Relaxed structures: NiPtO3

In NiPtO3, every Ni atom was replaced by Mn, Fe or Cu. Each began in the structure of NiPtO3, and the atoms and the lattice relaxed within its symmetry.

NiPtO3 (R-3), spin-polarized, relaxed in PBEsol (VASP):
{"group": "R-3", "cell": {"a": 5.136, "c": 13.555}, "sites": [["Ni", "6c", 0, 0, 0.142], ["O", "18f", 0.0025, 0.3059, 0.2491], ["Pt", "6c", 0, 0, 0.3444]]}

MnPtO3 (R-3), spin-polarized, relaxed in PBEsol (VASP):
{"group": "R-3", "cell": {"a": 5.256, "c": 13.921}, "sites": [["Mn", "6c", 0, 0, 0.1361], ["O", "18f", 0.0109, 0.3146, 0.2528], ["Pt", "6c", 0, 0, 0.3411]]}

FePtO3 (R-3), spin-polarized, not the ground state, relaxed in PBEsol (VASP):
{"group": "R-3", "cell": {"a": 5.206, "c": 13.693}, "sites": [["Fe", "6c", 0, 0, 0.1402], ["O", "18f", 0.0006, 0.6924, 0.2497], ["Pt", "6c", 0, 0, 0.3436]]}

CuPtO3 (R-3), unstable to distortion according to a learned potential, relaxed in r2SCAN (VASP):
{"group": "R-3", "cell": {"a": 5.226, "c": 13.614}, "sites": [["Cu", "6c", 0, 0, 0.1323], ["O", "18f", 0.0115, 0.6982, 0.2517], ["Pt", "6c", 0, 0, 0.3412]]}

CuPtO3 (R-3), unstable to distortion according to a learned potential, relaxed in PBEsol (VASP):
{"group": "R-3", "cell": {"a": 5.214, "c": 13.514}, "sites": [["Cu", "6c", 0, 0, 0.1311], ["O", "18f", 0.0125, 0.3141, 0.2515], ["Pt", "6c", 0, 0, 0.3411]]}
